Relaxed structures: MgBe2P2

One point defect at a time was put into MgBe2P2: Be vacancy; P vacancy. The perfect cell has 45 atoms. Its lattice was held, and the atoms relaxed.

MgBe2P2 (P-3m1), relaxed in rMS-RPBEl (VASP):
{"group": "P-3m1", "cell": {"a": 3.667, "c": 6.254}, "sites": [["Be", "2d", "1/3", "2/3", 0.3725], ["Mg", "1a", 0, 0, 0], ["P", "2d", "1/3", "2/3", 0.7321]]}

MgBe2P2 (P-3m1), relaxed in SCAN (VASP):
{"group": "P-3m1", "cell": {"a": 3.635, "c": 6.179}, "sites": [["Be", "2d", "1/3", "2/3", 0.6271], ["Mg", "1a", 0, 0, 0], ["P", "2d", "1/3", "2/3", 0.2673]]}

A neutral Be vacancy in MgBe2P2 (P-3m1), 45-atom cell, relaxed in r2SCAN (our DFT code):
{"group": "R3m", "cell": {"a": 10.933, "c": 18.61}, "sites": [["Be", "3a", 0, 0, 0.3492], ["Be", "3a", 0, 0, 0.6802], ["Be", "9b", 0.2183, 0.1092, 0.0926], ["Be", "9b", 0.2217, 0.4434, 0.0985], ["Be", "9b", 0.2221, 0.4443, 0.43], ["Be", "18c", 0.0023, 0.3346, 0.6814], ["Mg", "9b", 0.107, 0.214, 0.2214], ["Mg", "9b", 0.1084, 0.2169, 0.8916], ["Mg", "9b", 0.1097, 0.5549, 0.2229], ["P", "3a", 0, 0, 0.1298], ["P", "3a", 0, 0, 0.468], ["P", "3a", 0, 0, 0.7988], ["P", "9b", 0.2198, 0.4397, 0.6427], ["P", "9b", 0.2216, 0.4432, 0.3115], ["P", "9b", 0.2221, 0.4441, 0.9795], ["P", "18c", 0.0018, 0.334, 0.8001]]}

A neutral Be vacancy in MgBe2P2 (P-3m1), 45-atom cell, relaxed in PBEsol (our DFT code):
{"group": "R3m", "cell": {"a": 10.877, "c": 18.539}, "sites": [["Be", "3a", 0, 0, 0.3496], ["Be", "3a", 0, 0, 0.6797], ["Be", "9b", 0.2194, 0.1097, 0.0928], ["Be", "9b", 0.2218, 0.4435, 0.0987], ["Be", "9b", 0.2221, 0.4442, 0.4297], ["Be", "18c", 0.0026, 0.3348, 0.6814], ["Mg", "9b", 0.1067, 0.2134, 0.2213], ["Mg", "9b", 0.1087, 0.2175, 0.8911], ["Mg", "9b", 0.1088, 0.5544, 0.2232], ["P", "3a", 0, 0, 0.1287], ["P", "3a", 0, 0, 0.4685], ["P", "3a", 0, 0, 0.7984], ["P", "9b", 0.2211, 0.4423, 0.6429], ["P", "9b", 0.2214, 0.4427, 0.3111], ["P", "9b", 0.222, 0.4441, 0.9796], ["P", "18c", 0.0018, 0.3339, 0.8002]]}

A neutral Be vacancy in MgBe2P2 (P-3m1), 45-atom cell, relaxed in LDA (VASP):
{"group": "R3m", "cell": {"a": 10.801, "c": 18.389}, "sites": [["Be", "3a", 0, 0, 0.3496], ["Be", "3a", 0, 0, 0.6797], ["Be", "9b", 0.2194, 0.1097, 0.0928], ["Be", "9b", 0.2218, 0.4435, 0.0986], ["Be", "9b", 0.2221, 0.4442, 0.4297], ["Be", "18c", 0.0027, 0.3349, 0.6815], ["Mg", "9b", 0.1067, 0.2135, 0.2214], ["Mg", "9b", 0.1088, 0.2175, 0.891], ["Mg", "9b", 0.1089, 0.5544, 0.2232], ["P", "3a", 0, 0, 0.1289], ["P", "3a", 0, 0, 0.4687], ["P", "3a", 0, 0, 0.7986], ["P", "9b", 0.2213, 0.4425, 0.6427], ["P", "9b", 0.2214, 0.4427, 0.3109], ["P", "9b", 0.222, 0.4441, 0.9794], ["P", "18c", 0.0018, 0.3339, 0.8005]]}

A neutral Be vacancy in MgBe2P2 (P-3m1), 45-atom cell, relaxed in rMS-RPBEl (VASP):
{"group": "R3m", "cell": {"a": 11.0, "c": 18.762}, "sites": [["Be", "3a", 0, 0, 0.3489], ["Be", "3a", 0, 0, 0.6795], ["Be", "9b", 0.2184, 0.1092, 0.0928], ["Be", "9b", 0.2217, 0.4434, 0.0991], ["Be", "9b", 0.2221, 0.4442, 0.4304], ["Be", "18c", 0.0022, 0.3346, 0.681], ["Mg", "9b", 0.1069, 0.2138, 0.2215], ["Mg", "9b", 0.1085, 0.2169, 0.8913], ["Mg", "9b", 0.1097, 0.5548, 0.2229], ["P", "3a", 0, 0, 0.1295], ["P", "3a", 0, 0, 0.4679], ["P", "3a", 0, 0, 0.7982], ["P", "9b", 0.22, 0.44, 0.6428], ["P", "9b", 0.2215, 0.443, 0.3117], ["P", "9b", 0.2221, 0.4441, 0.9799], ["P", "18c", 0.0019, 0.3341, 0.7998]]}

A neutral Be vacancy in MgBe2P2 (P-3m1), 45-atom cell, relaxed in SCAN (VASP):
{"group": "R3m", "cell": {"a": 10.904, "c": 18.536}, "sites": [["Be", "3a", 0, 0, 0.3492], ["Be", "3a", 0, 0, 0.6801], ["Be", "9b", 0.218, 0.109, 0.0928], ["Be", "9b", 0.2218, 0.4436, 0.0987], ["Be", "9b", 0.2221, 0.4442, 0.4304], ["Be", "18c", 0.0025, 0.3349, 0.681], ["Mg", "9b", 0.1072, 0.2143, 0.2215], ["Mg", "9b", 0.1086, 0.2172, 0.8912], ["Mg", "9b", 0.1095, 0.5548, 0.2231], ["P", "3a", 0, 0, 0.1303], ["P", "3a", 0, 0, 0.4684], ["P", "3a", 0, 0, 0.7989], ["P", "9b", 0.2205, 0.441, 0.6425], ["P", "9b", 0.2217, 0.4434, 0.3117], ["P", "9b", 0.2222, 0.4444, 0.9793], ["P", "18c", 0.0017, 0.3341, 0.8]]}

A neutral P vacancy in MgBe2P2 (P-3m1), 45-atom cell, relaxed in r2SCAN (our DFT code):
{"group": "R3m", "cell": {"a": 10.933, "c": 18.61}, "sites": [["Be", "3a", 0, 0, 0.0209], ["Be", "3a", 0, 0, 0.3475], ["Be", "3a", 0, 0, 0.6808], ["Be", "9b", 0.2206, 0.4413, 0.7606], ["Be", "9b", 0.2208, 0.1104, 0.7633], ["Be", "9b", 0.2222, 0.4444, 0.0972], ["Be", "18c", 0.0004, 0.3334, 0.014], ["Mg", "9b", 0.1086, 0.2171, 0.2208], ["Mg", "9b", 0.1107, 0.2214, 0.8896], ["Mg", "9b", 0.1108, 0.2216, 0.5557], ["P", "3a", 0, 0, 0.4668], ["P", "3a", 0, 0, 0.8005], ["P", "9b", 0.2191, 0.1096, 0.9792], ["P", "9b", 0.2216, 0.1108, 0.3107], ["P", "9b", 0.2221, 0.4441, 0.3115], ["P", "18c", 0.0007, 0.3307, 0.1334]]}

A neutral P vacancy in MgBe2P2 (P-3m1), 45-atom cell, relaxed in PBEsol (our DFT code):
{"group": "R3m", "cell": {"a": 10.877, "c": 18.539}, "sites": [["Be", "3a", 0, 0, 0.0227], ["Be", "3a", 0, 0, 0.3476], ["Be", "3a", 0, 0, 0.6808], ["Be", "9b", 0.2208, 0.1104, 0.7631], ["Be", "9b", 0.2213, 0.4426, 0.7611], ["Be", "9b", 0.2219, 0.1109, 0.4303], ["Be", "18c", 0.0001, 0.3337, 0.6807], ["Mg", "9b", 0.1084, 0.2167, 0.2204], ["Mg", "9b", 0.1106, 0.2211, 0.8895], ["Mg", "9b", 0.111, 0.2219, 0.5557], ["P", "3a", 0, 0, 0.4669], ["P", "3a", 0, 0, 0.8005], ["P", "9b", 0.2184, 0.1092, 0.9795], ["P", "9b", 0.2217, 0.1108, 0.3104], ["P", "9b", 0.222, 0.4441, 0.3112], ["P", "18c", 0.0008, 0.331, 0.1334]]}

A neutral P vacancy in MgBe2P2 (P-3m1), 45-atom cell, relaxed in LDA (VASP):
{"group": "R3m", "cell": {"a": 10.801, "c": 18.389}, "sites": [["Be", "3a", 0, 0, 0.023], ["Be", "3a", 0, 0, 0.3478], ["Be", "3a", 0, 0, 0.6808], ["Be", "9b", 0.2209, 0.1105, 0.7631], ["Be", "9b", 0.2213, 0.4425, 0.761], ["Be", "9b", 0.2217, 0.1108, 0.4302], ["Be", "18c", 0.0002, 0.3338, 0.6807], ["Mg", "9b", 0.109, 0.2179, 0.2206], ["Mg", "9b", 0.1105, 0.221, 0.8894], ["Mg", "9b", 0.111, 0.2221, 0.5557], ["P", "3a", 0, 0, 0.4672], ["P", "3a", 0, 0, 0.8006], ["P", "9b", 0.2182, 0.1091, 0.9793], ["P", "9b", 0.2215, 0.1108, 0.3101], ["P", "9b", 0.2221, 0.4441, 0.3111], ["P", "18c", 0.0009, 0.331, 0.1336]]}

A neutral P vacancy in MgBe2P2 (P-3m1), 45-atom cell, relaxed in rMS-RPBEl (VASP):
{"group": "R3m", "cell": {"a": 11.0, "c": 18.762}, "sites": [["Be", "3a", 0, 0, 0.0216], ["Be", "3a", 0, 0, 0.3467], ["Be", "3a", 0, 0, 0.6803], ["Be", "9b", 0.2206, 0.1103, 0.7638], ["Be", "9b", 0.2215, 0.443, 0.7613], ["Be", "9b", 0.2222, 0.4443, 0.0978], ["Be", "18c", 0.0003, 0.3333, 0.0133], ["Mg", "9b", 0.1079, 0.2158, 0.2205], ["Mg", "9b", 0.1106, 0.2212, 0.8897], ["Mg", "9b", 0.1107, 0.2214, 0.5557], ["P", "3a", 0, 0, 0.4664], ["P", "3a", 0, 0, 0.8003], ["P", "9b", 0.2188, 0.1094, 0.9797], ["P", "9b", 0.2219, 0.1109, 0.311], ["P", "9b", 0.2221, 0.4441, 0.3117], ["P", "18c", 0.0008, 0.3307, 0.1331]]}

A neutral P vacancy in MgBe2P2 (P-3m1), 45-atom cell, relaxed in SCAN (VASP):
{"group": "R3m", "cell": {"a": 10.904, "c": 18.536}, "sites": [["Be", "3a", 0, 0, 0.0207], ["Be", "3a", 0, 0, 0.3469], ["Be", "3a", 0, 0, 0.6809], ["Be", "9b", 0.2206, 0.1103, 0.7638], ["Be", "9b", 0.2209, 0.4418, 0.7609], ["Be", "9b", 0.2222, 0.4444, 0.0975], ["Be", "18c", 0.0004, 0.3336, 0.0136], ["Mg", "9b", 0.1085, 0.2171, 0.2207], ["Mg", "9b", 0.1106, 0.2212, 0.5557], ["Mg", "9b", 0.1106, 0.2213, 0.8897], ["P", "3a", 0, 0, 0.4666], ["P", "3a", 0, 0, 0.8008], ["P", "9b", 0.2197, 0.1099, 0.9792], ["P", "9b", 0.2217, 0.1108, 0.3106], ["P", "9b", 0.2221, 0.4443, 0.3117], ["P", "18c", 0.0006, 0.3309, 0.1334]]}
